Crystal record: Sr2Se3 (P-1)

Sr2Se3 was derived from Ba2Se3 (P-1) by replacing Ba by Sr.

We optimised the atoms and lattice with plane-wave PBEsol in VASP, keeping the symmetry. For comparison we relaxed it with the hybrid HSE06 (our DFT code), the machine-learned potential PET-OMAD-S and r2SCAN (our DFT code).

Computing times, on virtual CPUs of a shared AMD EPYC server
Method | k-points | One run
PBEsol (VASP) | 6×6×4 | not given
r2SCAN (our DFT code) | 6×6×4 | 23 s on 1 CPU
rMS-RPBEl (VASP) | 6×6×4 | not given
r2SCANh (our DFT code) | 4×4×3 | 84 s on 1 CPU
HSE06 (our DFT code) | 4×4×3 | 61 s on 1 CPU
PET-OMAD-S | n/a | under 1 s on 1 CPU
One run is the wall time to compute the 5-atom cell from scratch, at fixed geometry with those k-points, plus any analysis of its bands, orbitals and charges, which differs between methods. Semilocal runs correct the energies, forces and stresses of r2SCANh (our DFT code) and HSE06 (our DFT code) for a coarse k-mesh, and a single run's time leaves them out.

The HSE06 k-mesh is coarse, which can put its gap about 0.05 eV off.

data_Sr2Se3
_symmetry_space_group_name_H-M 'P-1'
_symmetry_Int_Tables_number 2
_cell_length_a 4.63
_cell_length_b 5.267
_cell_length_c 6.322
_cell_angle_alpha 85.27
_cell_angle_beta 78.78
_cell_angle_gamma 74.51
loop_
_atom_site_label
_atom_site_fract_x
_atom_site_fract_y
_atom_site_fract_z
Se1 0 0 0
Se2 0.2928 0.3076 0.7276
Sr1 0.3365 0.2818 0.2386

Sr has 7 Se at 3.07 to 3.27 Å.

Band gap (eV): PBEsol gives 1.07, HSE06 gives 1.94, r2SCAN gives 1.38
Formation energy (eV/atom): PBEsol gives −1.569, HSE06 gives −1.697, PET-OMAD-S gives −1.571, r2SCAN gives −1.792
Volume per atom (Å³): PBEsol gives 29.13, HSE06 gives 30.10, PET-OMAD-S gives 29.12, r2SCAN gives 30.20
Mean static permittivity: r2SCAN gives 31.8
Bulk modulus (GPa): PBEsol gives 42, HSE06 gives 41, PET-OMAD-S gives 41, r2SCAN gives 42
Harmonic-mean electron mass (m_e): PBEsol gives 0.299, HSE06 gives 0.328, r2SCAN gives 0.334

In PBEsol the gap is direct; the valence edge is mainly Se p; the conduction edge is mainly Se p.

At 0 K, PBEsol finds no imaginary vibration at the zone centre, though HSE06 finds a vibration that is very soft or unstable.